Relaxed structures: Cs2TiCl6

Shear strain was applied to Cs2TiCl6 between [110] and [001]. The strain is the decrease of the right angle between them, in hundredths of a radian. Only the atoms relaxed in the strained cells.

Cs2TiCl6 (Fm-3m), +0.75% shear strain between [110] and [001], relaxed in PBEsol (VASP):
{"group": "C2/m", "cell": {"a": 12.421, "b": 7.197, "c": 7.197, "beta": 124.98}, "sites": [["Cl", "4i", 0.23, 0, 0.2288], ["Cl", "8j", 0.0006, 0.23, 0.7706], ["Cs", "4i", 0.25, 0.5, 0.2511], ["Ti", "2a", 0, 0, 0]]}

Cs2TiCl6 (Fm-3m), +1.5% shear strain between [110] and [001], relaxed in PBEsol (VASP):
{"group": "C2/m", "cell": {"a": 12.377, "b": 7.197, "c": 7.197, "beta": 124.69}, "sites": [["Cl", "4i", 0.23, 0, 0.2278], ["Cl", "8j", 0.0011, 0.23, 0.7712], ["Cs", "4i", 0.25, 0.5, 0.2523], ["Ti", "2a", 0, 0, 0]]}

Cs2TiCl6 (Fm-3m), +2.25% shear strain between [110] and [001], relaxed in PBEsol (VASP):
{"group": "C2/m", "cell": {"a": 12.333, "b": 7.197, "c": 7.197, "beta": 124.4}, "sites": [["Cl", "4i", 0.23, 0, 0.2267], ["Cl", "8j", 0.0017, 0.23, 0.7717], ["Cs", "4i", 0.25, 0.5, 0.2533], ["Ti", "2a", 0, 0, 0]]}
